Orthorhombic Ga2Al4P3Sb3 from first principles

This crystal was built from Ga2Al4P3Sb3 (P-4m2; itself made from AlSb by substitution) by rearranging the Al and Ga atoms into a pattern of space group Pmm2.

VASP relaxed the cell in HSE06, with PBE PAW potentials (Al, P, Ga_d, Sb_GW), a 450 eV cutoff, Gaussian smearing of 0.02 eV, 25% exact exchange screened at 0.2 1/Å, and energies, forces and stresses corrected to twice the k-points along each axis by r2SCAN's change. A copy was also relaxed with r2SCAN (VASP).

Computing times, on virtual CPUs of a shared Intel Xeon server
Method | k-points | One run
HSE06 (VASP) | 4×4×1 | not given
r2SCAN (VASP) | 7×7×2 | not given
MS2 (GPAW) | 7×7×2 | 8.9 min on 8 CPUs
TASK (VASP) | 7×7×2 | not given
PBE0-1/3 (VASP) | 4×4×1 | not given
One run is the wall time to compute the 12-atom cell from scratch, at fixed geometry with those k-points, plus any analysis of its bands, orbitals and charges, which differs between methods. Semilocal runs correct the energies, forces and stresses of HSE06 (VASP) for a coarse k-mesh, and a single run's time leaves them out.

Spin-orbit coupling is left out of the properties listed below, though the crystal holds Sb. The formation energy's elemental references include orthorhombic P. The HSE06 k-mesh is coarse, which can put its gap about 0.05 eV off.

The crystal is orthorhombic (Pmm2). Its primitive cell in POSCAR format:
Ga2Al4P3Sb3
1.0
4.1001 0 0
0 4.1004 0
0 0 17.4687
Al Ga P Sb
4 2 3 3
Direct
0.5 0 0.2583
0 0.5 0.4067
0.5 0 0.5922
0.5 0 0.9252
0 0.5 0.7407
0 0.5 0.0738
0.5 0.5 0.9987
0.5 0.5 0.3323
0.5 0.5 0.6657
0 0 0.1655
0 0 0.4993
0 0 0.8324

Property | Method and value
Band gap (eV) | HSE06 gives 1.14, r2SCAN gives 0.79
Formation energy (eV/atom) | HSE06 gives −0.384, r2SCAN gives −0.378
Volume per atom (Å³) | HSE06 gives 24.47, r2SCAN gives 24.56

In HSE06 the gap is direct; the valence edge is mainly Sb p. PBE0-1/3 typically makes a semiconductor's gap 1.1 eV too wide. The hybrid PBE0-1/3 in the program VASP disagrees on the band gap, giving 2.26 eV. LDA in the program Quantum ESPRESSO disagrees on the band gap, giving 0.39 eV.

At 0 K, the machine-learned potential PET-MAD-S 1.6 finds no imaginary vibration in a supercell of 48 atoms.